Relaxed structures: SnGe13Si2

In SnGe13Si2, one Ge atom in 39 (site 8 of 13) was replaced by P, In or Bi. All runs used one cell of 48 atoms, in which the atoms and the lattice relaxed.

SnGe13Si2 (P3m1), relaxed in PBE:
{"group": "P3m1", "cell": {"a": 4.076, "c": 26.795}, "sites": [["Ge", "1a", 0, 0, 0.0489], ["Ge", "1a", 0, 0, 0.2001], ["Ge", "1a", 0, 0, 0.2931], ["Ge", "1a", 0, 0, 0.4488], ["Ge", "1a", 0, 0, 0.5416], ["Ge", "1a", 0, 0, 0.7131], ["Ge", "1a", 0, 0, 0.9562], ["Ge", "1b", "1/3", "2/3", 0.324], ["Ge", "1b", "1/3", "2/3", 0.4178], ["Ge", "1b", "1/3", "2/3", 0.8314], ["Ge", "1b", "1/3", "2/3", 0.9254], ["Ge", "1c", "2/3", "1/3", 0.08], ["Ge", "1c", "2/3", "1/3", 0.5726], ["Si", "1a", 0, 0, 0.8029], ["Si", "1c", "2/3", "1/3", 0.1714], ["Sn", "1c", "2/3", "1/3", 0.6729]]}

P substituting for Ge (site 8 of 13) in SnGe13Si2 (P3m1), 1 in 39, relaxed in PBE:
{"group": "P31m", "cell": {"a": 7.062, "c": 26.751}, "sites": [["Ge", "1a", 0, 0, 0.0494], ["Ge", "1a", 0, 0, 0.1999], ["Ge", "1a", 0, 0, 0.2932], ["Ge", "1a", 0, 0, 0.4475], ["Ge", "1a", 0, 0, 0.5402], ["Ge", "1a", 0, 0, 0.9567], ["Ge", "2b", "1/3", "2/3", 0.0486], ["Ge", "2b", "1/3", "2/3", 0.1999], ["Ge", "2b", "1/3", "2/3", 0.293], ["Ge", "2b", "1/3", "2/3", 0.4491], ["Ge", "2b", "1/3", "2/3", 0.5426], ["Ge", "2b", "1/3", "2/3", 0.7144], ["Ge", "2b", "1/3", "2/3", 0.9555], ["Ge", "3c", 0, 0.3296, 0.5722], ["Ge", "3c", 0, 0.3338, 0.0798], ["Ge", "3c", 0, 0.6656, 0.418], ["Ge", "3c", 0, 0.6662, 0.3238], ["Ge", "3c", 0, 0.6674, 0.8309], ["Ge", "3c", 0, 0.6686, 0.9252], ["P", "1a", 0, 0, 0.7143], ["Si", "1a", 0, 0, 0.8011], ["Si", "2b", "1/3", "2/3", 0.8038], ["Si", "3c", 0, 0.3335, 0.1715], ["Sn", "3c", 0, 0.3287, 0.6733]]}

In substituting for Ge (site 8 of 13) in SnGe13Si2 (P3m1), 1 in 39, spin-polarized, relaxed in PBE:
{"group": "P31m", "cell": {"a": 7.052, "c": 27.055}, "sites": [["Ge", "1a", 0, 0, 0.0494], ["Ge", "1a", 0, 0, 0.2003], ["Ge", "1a", 0, 0, 0.2923], ["Ge", "1a", 0, 0, 0.4478], ["Ge", "1a", 0, 0, 0.5404], ["Ge", "1a", 0, 0, 0.957], ["Ge", "2b", "1/3", "2/3", 0.0509], ["Ge", "2b", "1/3", "2/3", 0.2002], ["Ge", "2b", "1/3", "2/3", 0.2924], ["Ge", "2b", "1/3", "2/3", 0.4461], ["Ge", "2b", "1/3", "2/3", 0.5379], ["Ge", "2b", "1/3", "2/3", 0.7132], ["Ge", "2b", "1/3", "2/3", 0.9592], ["Ge", "3c", 0, 0.3324, 0.0812], ["Ge", "3c", 0, 0.3374, 0.5696], ["Ge", "3c", 0, 0.6631, 0.9277], ["Ge", "3c", 0, 0.6636, 0.8346], ["Ge", "3c", 0, 0.6672, 0.323], ["Ge", "3c", 0, 0.6678, 0.4159], ["In", "1a", 0, 0, 0.7175], ["Si", "1a", 0, 0, 0.8107], ["Si", "2b", "1/3", "2/3", 0.8036], ["Si", "3c", 0, 0.333, 0.1718], ["Sn", "3c", 0, 0.3407, 0.6687]]}

Bi substituting for Ge (site 8 of 13) in SnGe13Si2 (P3m1), 1 in 39, relaxed in PBE:
{"group": "P31m", "cell": {"a": 7.102, "c": 26.96}, "sites": [["Bi", "1a", 0, 0, 0.7122], ["Ge", "1a", 0, 0, 0.0502], ["Ge", "1a", 0, 0, 0.1999], ["Ge", "1a", 0, 0, 0.2922], ["Ge", "1a", 0, 0, 0.4476], ["Ge", "1a", 0, 0, 0.5407], ["Ge", "1a", 0, 0, 0.9578], ["Ge", "2b", "1/3", "2/3", 0.0508], ["Ge", "2b", "1/3", "2/3", 0.2001], ["Ge", "2b", "1/3", "2/3", 0.2926], ["Ge", "2b", "1/3", "2/3", 0.4457], ["Ge", "2b", "1/3", "2/3", 0.5378], ["Ge", "2b", "1/3", "2/3", 0.7153], ["Ge", "2b", "1/3", "2/3", 0.9587], ["Ge", "3c", 0, 0.3331, 0.081], ["Ge", "3c", 0, 0.337, 0.5686], ["Ge", "3c", 0, 0.6629, 0.8344], ["Ge", "3c", 0, 0.6651, 0.9282], ["Ge", "3c", 0, 0.6674, 0.3227], ["Ge", "3c", 0, 0.6678, 0.4162], ["Si", "1a", 0, 0, 0.8113], ["Si", "2b", "1/3", "2/3", 0.8049], ["Si", "3c", 0, 0.3333, 0.1721], ["Sn", "3c", 0, 0.3652, 0.6687]]}
